Computed properties of Na2BeGeSb2 (P3m1)

Na2BeGeSb2 was derived from Na2BeGeAs2 (P3m1) by replacing As by Sb.

The geometry is from r2SCAN (VASP, 500 eV cutoff) under symmetry constraints. Single-point runs followed with all-electron AM05+SOC (Elk). Values from the hybrid HSE06 (VASP) and PBEsol (GPAW) follow a separate relaxation.

Computing times, on virtual CPUs of a shared Intel Xeon server
Method | k-points | One run
r2SCAN (VASP) | 7×7×2 | not given
PBEsol (GPAW) | 7×7×2 | 46 s on 2 CPUs
AM05+SOC (Elk) | 7×7×2 | not given
SCAN (GPAW) | 7×7×2 | 2.7 min on 2 CPUs
HSE06 (VASP) | 5×5×2 | not given
r2SCAN0 (VASP) | 4×4×1 | not given
One run is the wall time to compute the 6-atom cell from scratch, at fixed geometry with those k-points, plus any analysis of its bands, orbitals and charges, which differs between methods. Semilocal runs correct the energies, forces and stresses of HSE06 (VASP) for a coarse k-mesh, and a single run's time leaves them out.

Optical values are for the mean permittivity over polarisations, from direct transitions, broadened by 0.1 eV or more, and lack excitons, local fields and phonons. They have a k-mesh of their own (16×16×4), which can leave them a few per cent off. The onset of absorption is not the band gap. In tests on known crystals, it was typically 23% too low in PBEsol and 8% too low in r2SCAN. In tests on known crystals, the index and extinction at 193 nm were typically 0.1 off, and at times 0.6. A method whose gap is too narrow can find absorption in a crystal that is really transparent at that wavelength. The HSE06 k-mesh is coarse, which can put its gap about 0.05 eV off.

Trigonal, P3m1 (No. 156), with a = 4.106 Å, c = 10.609 Å
Be 1b (1/3, 2/3, 0.2217)
Na 1a (0, 0, 0.0031), 1a (0, 0, 0.4494)
Ge 1c (2/3, 1/3, 0.6555)
Sb 1b (1/3, 2/3, 0.7819), 1c (2/3, 1/3, 0.2227)

Band gap (eV): r2SCAN gives 0.96, HSE06 gives 1.16, PBEsol gives 0.63, AM05+SOC gives 0.52
Formation energy (eV/atom): r2SCAN gives −0.254, HSE06 gives −0.220, PBEsol gives −0.159
Volume per atom (Å³): r2SCAN gives 25.82, HSE06 gives 25.84, PBEsol gives 25.28
Onset of strong absorption (10 per μm), in eV: r2SCAN gives 1.73, PBEsol gives 1.45
Reflectance at 589 nm (%): r2SCAN gives 42.4, PBEsol gives 48.1
Refractive index at 589 nm: r2SCAN gives 4.33, PBEsol gives 4.26
Extinction coefficient at 193 nm: r2SCAN gives 2.06, PBEsol gives 2.09
Bulk modulus (GPa): PBEsol gives 33
Harmonic-mean electron mass (m_e): r2SCAN gives 0.308, PBEsol gives 0.286

In r2SCAN the gap is indirect; the valence edge is mainly Sb p and Ge p. AK13 in the program VASP disagrees on the harmonic-mean electron mass, giving 0.818 m_e. r2SCAN0 typically makes a semiconductor's gap 0.7 eV too wide. The hybrid r2SCAN0 in the program VASP disagrees on the band gap, giving 1.96 eV.

At 0 K, PBEsol finds no imaginary vibration at the zone centre.